Sc4Ni3O6F6 (I-43m)

The starting structure is that of Zn3Sb4O6F6 (I-43m), with Zn replaced by Ni, and Sb replaced by Sc.

VASP relaxed the atoms and the lattice in PBE+U, with PBE PAW potentials (O, F, Sc_sv, Ni_pv), a 520 eV cutoff, Gaussian smearing of 0.05 eV, U = 6.2 eV on Ni d and 4×4×4 k-points along the computed cell's own vectors. r2SCAN was run once at that geometry, with no U, from the same starting spins. The spins are collinear and spin–orbit coupling is left out, so no moment has an orbital part. An atom's moment is the part within a sphere round it, so the atoms' moments needn't add up to the cell's. In a test, such moments on V to Ni lay typically 0.2 to 0.4 μB from measured ordered moments. In a test, a search of spin orders like the one below ended with antiparallel spins for three in four known antiferromagnets, and with parallel ones for seven in eight ferromagnets.

Computing times, on virtual CPUs of a shared server
Method | k-points | Work | Runs | Total CPU time
PBE+U (VASP) | 4×4×4 | 1 cell of 19 atoms, relaxed | 5 | 1.7 h
r2SCAN (VASP) | 4×4×4 | 1 cell of 19 atoms, fixed geometry | 1 | 1.7 h
A total includes any relaxation, mostly from another method's geometry, and further runs for band edges, spin states, other properties or references, whose cells and meshes can differ.

A machine-learned potential finds that the relaxed structure, once disturbed, distorts and gains about 172 meV per atom or more. The PBE+U formation energy is against the pure elements, each relaxed by the same method but with no U on Ni. It includes the fitted corrections of Wang et al. (2021) that the Materials Project uses: −0.687 eV for each O, −0.462 eV for each F and −2.541 eV for each Ni. In a test on known compounds, such values lay typically 0.05 eV per atom from measured enthalpies, and over 0.18 in one case of ten. It doesn't show whether the crystal is stable against other compounds.

Net spin moment of the 19-atom cell: PBE+U gives 2.00 μB, r2SCAN gives 1.99 μB
Formation energy: PBE+U gives −2.886 eV/atom
Volume: PBE+U gives 13.99 Å³ per atom

In PBE+U the state given has antiparallel spins that don't cancel, and a gap at the computed k-points. Its spins started with sizes of 3 μB on Ni. The crystal was first relaxed from a start with parallel spins, and one other pattern of signs was then tried at that geometry. That lay 28 meV per atom of Ni below the first state, so it was relaxed in its turn and is the one given. The first had parallel spins, with a net moment of 6.00 μB for this cell. An order that wasn't tried may lie lower. The relaxation kept the symmetry of the atoms and their starting spins. Any distortions of under 0.02 Å were then averaged out.

The crystal is cubic (I-43m). Its 19-atom cell in JSON:
{"lattice_angstrom": [[-4.0502, 4.0502, 4.0502], [4.0502, -4.0502, 4.0502], [4.0502, 4.0502, -4.0502]], "species": ["O", "O", "O", "O", "O", "O", "F", "F", "F", "F", "F", "F", "Sc", "Sc", "Sc", "Sc", "Ni", "Ni", "Ni"], "fractional": [[0.0, 0.7461, 0.7461], [0.2539, 0.0, 0.2539], [0.0, 0.2539, 0.2539], [0.7461, 0.0, 0.7461], [0.2539, 0.2539, 0.0], [0.7461, 0.7461, 0.0], [0.25, 0.75, 0.5], [0.75, 0.25, 0.5], [0.5, 0.25, 0.75], [0.5, 0.75, 0.25], [0.75, 0.5, 0.25], [0.25, 0.5, 0.75], [0.3082, 0.0, 0.0], [0.0, 0.0, 0.3082], [0.0, 0.3082, 0.0], [0.6918, 0.6918, 0.6918], [0.0, 0.5, 0.5], [0.5, 0.0, 0.5], [0.5, 0.5, 0.0]]}

Spin moments in μB, in the same order of atoms:
PBE+U: 0.02 0.02 0.02 0.02 −0.01 −0.01 0.04 0.04 0.00 0.00 0.00 0.00 0.00 0.00 0.00 0.00 1.82 1.82 −1.80
r2SCAN: 0.03 0.03 0.03 0.03 −0.02 −0.02 0.06 0.06 0.00 0.00 0.00 0.00 0.01 0.01 0.01 0.01 1.72 1.72 −1.69